Relaxed structures from a DFT study of H on O's site in ZnO (P63mc)

They can include metastable forms and reference structures, such as a clean host or a free molecule. Learned potentials proposed many of the starting structures, and made any amorphous part.

A periodic cell (HO35Zn36, charge +1), relaxed in DD-RSH-CAM:
72
Lattice="9.7064 0 0 4.8532 8.406 0 0 0 10.4233" pbc="T T T"
O 3.224 1.871 1.975
O 6.492 1.871 1.975
H 9.699 1.862 1.986
O 4.856 4.671 1.974
O 8.097 4.66 1.974
O 11.322 4.659 1.974
O 6.466 7.484 1.974
O 9.711 7.474 1.979
O 12.955 7.488 1.975
Zn 1.715 0.88 2.642
Zn 4.86 0.938 2.597
Zn 8.017 0.892 2.634
Zn 3.247 3.743 2.611
Zn 6.466 3.743 2.61
Zn 9.709 3.851 2.644
Zn 4.857 6.529 2.61
Zn 8.092 6.54 2.599
Zn 11.331 6.542 2.598
O 1.613 0.941 4.573
O 4.858 0.938 4.571
O 8.102 0.942 4.57
O 3.238 3.738 4.582
O 6.476 3.738 4.582
O 9.71 3.729 4.574
O 4.858 6.542 4.581
O 8.092 6.54 4.572
O 11.329 6.54 4.572
Zn 3.248 1.877 5.218
Zn 6.47 1.876 5.215
Zn 9.711 1.871 5.239
Zn 4.858 4.673 5.212
Zn 8.084 4.677 5.219
Zn 11.338 4.677 5.218
Zn 6.474 7.465 5.218
Zn 9.711 7.476 5.208
Zn 12.948 7.467 5.215
O 3.237 1.868 7.191
O 6.473 1.868 7.19
O 9.708 1.869 7.213
O 4.854 4.67 7.187
O 8.092 4.671 7.192
O 11.324 4.671 7.191
O 6.474 7.473 7.191
O 9.708 7.473 7.184
O 12.943 7.473 7.189
Zn 1.631 0.927 7.809
Zn 4.855 0.931 7.811
Zn 8.077 0.927 7.808
Zn 3.24 3.738 7.809
Zn 6.469 3.738 7.809
Zn 9.707 3.751 7.81
Zn 4.854 6.535 7.809
Zn 8.094 6.541 7.812
Zn 11.322 6.541 7.811
O 1.617 0.939 9.812
O 4.857 0.937 9.797
O 8.096 0.939 9.81
O 3.239 3.738 9.793
O 6.475 3.739 9.792
O 9.71 3.733 9.814
O 4.857 6.541 9.792
O 8.093 6.541 9.797
O 11.328 6.541 9.797
Zn 9.709 1.869 10.283
Zn 3.249 1.878 10.407
Zn 6.465 1.879 10.407
Zn 4.858 4.673 10.411
Zn 8.081 4.678 10.408
Zn 11.34 4.678 10.406
Zn 6.474 7.462 10.408
Zn 9.711 7.475 10.414
Zn 12.948 7.463 10.407

A periodic cell (HO35Zn36, charge -1), relaxed in DD-RSH-CAM:
72
Lattice="9.7064 0 0 4.8532 8.406 0 0 0 10.4233" pbc="T T T"
Zn 8.089 4.632 0.004
Zn 4.824 4.653 0.003
Zn 6.439 7.487 0.005
Zn 9.622 1.808 0.141
O 3.308 1.82 1.872
O 6.475 1.857 1.946
O 11.325 4.764 1.87
O 12.935 7.475 1.946
O 4.82 4.647 1.984
O 8.13 4.638 1.991
O 6.466 7.518 1.992
O 9.686 7.461 1.95
Zn 8.236 1.011 2.413
Zn 4.874 0.92 2.567
Zn 1.603 1.032 2.606
Zn 3.132 3.678 2.578
Zn 6.469 3.723 2.572
Zn 9.788 3.701 2.619
Zn 4.842 6.539 2.57
Zn 8.072 6.528 2.584
Zn 11.322 6.567 2.57
H 11.078 2.679 3.132
O 8.11 0.947 4.463
O 1.617 0.845 4.637
O 4.843 0.924 4.556
O 3.236 3.738 4.589
O 6.447 3.732 4.557
O 9.629 3.786 4.648
O 4.837 6.519 4.555
O 8.07 6.528 4.567
O 11.309 6.536 4.558
Zn 6.489 1.852 5.127
Zn 9.725 1.881 5.142
Zn 12.938 7.497 5.126
Zn 3.207 1.856 5.171
Zn 4.837 4.662 5.185
Zn 8.032 4.679 5.228
Zn 11.301 4.655 5.178
Zn 6.449 7.422 5.221
Zn 9.685 7.462 5.176
O 6.448 1.861 7.12
O 9.682 1.853 7.13
O 12.924 7.456 7.119
O 3.208 1.851 7.163
O 4.833 4.657 7.171
O 8.05 4.661 7.211
O 11.295 4.655 7.17
O 6.445 7.442 7.205
O 9.671 7.452 7.158
Zn 1.576 0.923 7.793
Zn 4.838 0.921 7.759
Zn 8.067 0.921 7.752
Zn 3.211 3.721 7.772
Zn 6.438 3.712 7.806
Zn 9.676 3.702 7.799
Zn 4.816 6.521 7.803
Zn 8.064 6.524 7.834
Zn 11.305 6.533 7.759
O 4.84 0.914 9.734
O 8.035 0.902 9.701
O 3.224 3.728 9.746
O 11.3 6.537 9.733
O 1.564 0.936 9.769
O 6.448 3.725 9.787
O 9.684 3.678 9.778
O 4.833 6.522 9.784
O 8.059 6.519 9.814
Zn 3.212 1.849 10.349
Zn 11.297 4.66 10.348
Zn 6.456 1.847 10.392
Zn 9.691 7.463 10.394
Zn 12.917 7.467 10.392

A periodic cell (HO35Zn36, net moment 1 μB), relaxed in DD-RSH-CAM:
72
Lattice="9.7064 0 0 4.8532 8.406 0 0 0 10.4233" pbc="T T T"
O 3.224 1.874 1.974
O 6.494 1.875 1.973
H 9.698 1.861 1.983
O 4.855 4.671 1.972
O 8.097 4.659 1.97
O 11.321 4.658 1.973
O 6.464 7.484 1.972
O 9.712 7.477 1.976
O 12.957 7.49 1.974
Zn 1.714 0.881 2.637
Zn 4.861 0.939 2.597
Zn 8.018 0.895 2.633
Zn 3.247 3.745 2.612
Zn 6.466 3.746 2.611
Zn 9.707 3.845 2.644
Zn 4.857 6.528 2.61
Zn 8.093 6.54 2.598
Zn 11.33 6.542 2.598
O 1.61 0.943 4.567
O 4.857 0.939 4.57
O 8.104 0.943 4.568
O 3.236 3.738 4.582
O 6.476 3.738 4.582
O 9.71 3.726 4.574
O 4.856 6.542 4.58
O 8.091 6.54 4.571
O 11.33 6.54 4.571
Zn 3.246 1.876 5.216
Zn 6.47 1.875 5.216
Zn 9.71 1.871 5.245
Zn 4.857 4.673 5.212
Zn 8.085 4.677 5.22
Zn 11.335 4.677 5.221
Zn 6.473 7.466 5.215
Zn 9.711 7.475 5.206
Zn 12.947 7.468 5.215
O 3.237 1.868 7.19
O 6.476 1.868 7.19
O 9.711 1.868 7.218
O 4.855 4.671 7.187
O 8.094 4.671 7.194
O 11.324 4.672 7.195
O 6.474 7.476 7.188
O 9.71 7.474 7.183
O 12.944 7.476 7.189
Zn 1.633 0.927 7.815
Zn 4.856 0.931 7.809
Zn 8.079 0.928 7.813
Zn 3.24 3.739 7.809
Zn 6.47 3.739 7.807
Zn 9.708 3.749 7.814
Zn 4.855 6.536 7.807
Zn 8.094 6.542 7.809
Zn 11.323 6.542 7.811
O 1.618 0.938 9.818
O 4.857 0.937 9.795
O 8.095 0.938 9.816
O 3.238 3.737 9.793
O 6.474 3.738 9.79
O 9.709 3.728 9.819
O 4.856 6.541 9.79
O 8.094 6.54 9.794
O 11.327 6.54 9.797
Zn 9.71 1.865 10.294
Zn 3.251 1.878 10.407
Zn 6.464 1.879 10.406
Zn 4.857 4.673 10.409
Zn 8.08 4.678 10.406
Zn 11.339 4.677 10.406
Zn 6.474 7.459 10.407
Zn 9.71 7.475 10.413
Zn 12.947 7.461 10.408
